RuNiCu (Imm2)

This crystal was built from RuPtCu (Imm2; itself made from Pt by substitution) by replacing Pt by Ni.

Method
The geometry is from PBE (VASP, 500 eV cutoff) under symmetry constraints. Values from the machine-learned potential PET-OMat-S follow a separate relaxation.

Computing times, on virtual CPUs of a shared server
Method | k-points | One run
PBE (VASP) | 14×14×14 | 2.4 min on 1 CPU
r2SCAN (VASP) | 14×14×14 | 4.5 min on 4 CPUs
PET-OMat-S | n/a | under 1 s on 1 CPU
One run is the wall time to compute the 3-atom cell from scratch, at fixed geometry with those k-points, plus any analysis of its bands, orbitals and charges, which differs between methods.

The properties listed below are for a state with no moment on Ni. The plasma energy is the unscreened one, from the bands' slopes on the Fermi surface, which was sampled on a fine grid of its own, and not on the k-mesh. It is not the plasmon's energy, which is shifted by transitions between bands. Among metals that have been measured, Drude fits to optical data mostly come within 10% of such values for simple and noble metals. They are up to about 40% lower for transition metals and their compounds, and lower still for strongly correlated ones. The mean over directions is a root mean square. The product ρλ of resistivity and mean free path follows from the Fermi surface alone, which was sampled on a fine grid of its own, and not on the k-mesh. It assumes one mean free path λ for all electrons, and gives neither ρ nor λ by itself. The smaller it is, the less resistivity a thin film's or wire's surfaces add. As a guide to real films it is rough: among metals that have been measured, fits to resistivity against thickness match it for some, and are larger for most, at times tenfold. The mean over directions is a harmonic one.

Structure
The crystal is orthorhombic (Imm2). Its primitive cell in JSON:
{"lattice_angstrom": [[-2.5454, 0.0, 0.0], [0.0, 3.6872, 0.0], [1.2727, -1.8436, -3.9358]], "species": ["Cu", "Ru", "Ni"], "fractional": [[0.9978, 0.9978, 0.9955], [0.6697, 0.6697, 0.3394], [0.3326, 0.3326, 0.6651]]}

Stability
At 0 K, PET-OMat-S finds no imaginary vibration in a supercell of 48 atoms. In PBE it is unstable against its elements.

Properties
Method | Formation energy (eV/atom) | Volume per atom (Å³) | Drude plasma energy (mean over directions), in eV | Resistivity times mean free path, ρλ (mean over directions), in 10⁻¹⁶ Ω m²
PBE | 0.226 | 12.31 | 4.29 | 8.27
PET-OMat-S | 0.237 | 12.23 | n/a | n/a

It has no band gap in PBE, and the states at the Fermi level are mainly Ru d and Ni d.